Relaxed structures: MnFe2Pd4Ni5

Biaxial strain was applied to MnFe2Pd4Ni5 in the (001) plane. Positive strain is tensile. Indices refer to the conventional cell of the ordered crystal (Pmm2). On the tetragonal axes of the simpler crystal in which Ni and Pd aren't told apart, (001) is of the type {001}. The atoms and the rest of the lattice relaxed, so that the only stress is the imposed one.

MnFe2Pd4Ni5 (Pmm2), -2% biaxial strain in the (001) plane, spin-polarized, relaxed in PBEsol:
{"group": "Pmm2", "cell": {"a": 3.561, "b": 3.597, "c": 11.303}, "sites": [["Fe", "1a", 0, 0, 0.3297], ["Fe", "1a", 0, 0, 0.6682], ["Mn", "1a", 0, 0, 0.0038], ["Ni", "1b", 0, 0.5, 0.4903], ["Ni", "1c", 0.5, 0, 0.1713], ["Ni", "1c", 0.5, 0, 0.837], ["Ni", "1d", 0.5, 0.5, 0.0039], ["Ni", "1d", 0.5, 0.5, 0.331], ["Pd", "1b", 0, 0.5, 0.1687], ["Pd", "1b", 0, 0.5, 0.8399], ["Pd", "1c", 0.5, 0, 0.4916], ["Pd", "1d", 0.5, 0.5, 0.6645]]}

MnFe2Pd4Ni5 (Pmm2), -1% biaxial strain in the (001) plane, spin-polarized, relaxed in PBEsol:
{"group": "Pmm2", "cell": {"a": 3.597, "b": 3.634, "c": 11.179}, "sites": [["Fe", "1a", 0, 0, 0.3297], ["Fe", "1a", 0, 0, 0.6681], ["Mn", "1a", 0, 0, 0.0038], ["Ni", "1b", 0, 0.5, 0.4904], ["Ni", "1c", 0.5, 0, 0.1713], ["Ni", "1c", 0.5, 0, 0.837], ["Ni", "1d", 0.5, 0.5, 0.0039], ["Ni", "1d", 0.5, 0.5, 0.331], ["Pd", "1b", 0, 0.5, 0.1688], ["Pd", "1b", 0, 0.5, 0.8399], ["Pd", "1c", 0.5, 0, 0.4915], ["Pd", "1d", 0.5, 0.5, 0.6645]]}

MnFe2Pd4Ni5 (Pmm2), +1% biaxial strain in the (001) plane, spin-polarized, relaxed in PBEsol:
{"group": "Pmm2", "cell": {"a": 3.67, "b": 3.708, "c": 10.926}, "sites": [["Fe", "1a", 0, 0, 0.3298], ["Fe", "1a", 0, 0, 0.6678], ["Mn", "1a", 0, 0, 0.0038], ["Ni", "1b", 0, 0.5, 0.4904], ["Ni", "1c", 0.5, 0, 0.1715], ["Ni", "1c", 0.5, 0, 0.837], ["Ni", "1d", 0.5, 0.5, 0.004], ["Ni", "1d", 0.5, 0.5, 0.331], ["Pd", "1b", 0, 0.5, 0.169], ["Pd", "1b", 0, 0.5, 0.8399], ["Pd", "1c", 0.5, 0, 0.4912], ["Pd", "1d", 0.5, 0.5, 0.6646]]}

MnFe2Pd4Ni5 (Pmm2), +2% biaxial strain in the (001) plane, spin-polarized, relaxed in PBEsol:
{"group": "Pmm2", "cell": {"a": 3.706, "b": 3.744, "c": 10.797}, "sites": [["Fe", "1a", 0, 0, 0.3298], ["Fe", "1a", 0, 0, 0.6677], ["Mn", "1a", 0, 0, 0.0039], ["Ni", "1b", 0, 0.5, 0.4902], ["Ni", "1c", 0.5, 0, 0.1717], ["Ni", "1c", 0.5, 0, 0.8369], ["Ni", "1d", 0.5, 0.5, 0.004], ["Ni", "1d", 0.5, 0.5, 0.331], ["Pd", "1b", 0, 0.5, 0.1692], ["Pd", "1b", 0, 0.5, 0.8399], ["Pd", "1c", 0.5, 0, 0.491], ["Pd", "1d", 0.5, 0.5, 0.6646]]}

MnFe2Pd4Ni5 (Pmm2), +2% biaxial strain in the (001) plane, other dimensions held, spin-polarized, relaxed in PBEsol:
{"group": "Pmm2", "cell": {"a": 3.706, "b": 3.744, "c": 11.05}, "sites": [["Fe", "1a", 0, 0, 0.3298], ["Fe", "1a", 0, 0, 0.668], ["Mn", "1a", 0, 0, 0.0038], ["Ni", "1b", 0, 0.5, 0.4901], ["Ni", "1c", 0.5, 0, 0.1722], ["Ni", "1c", 0.5, 0, 0.8364], ["Ni", "1d", 0.5, 0.5, 0.004], ["Ni", "1d", 0.5, 0.5, 0.3312], ["Pd", "1b", 0, 0.5, 0.1693], ["Pd", "1b", 0, 0.5, 0.8398], ["Pd", "1c", 0.5, 0, 0.4911], ["Pd", "1d", 0.5, 0.5, 0.6644]]}
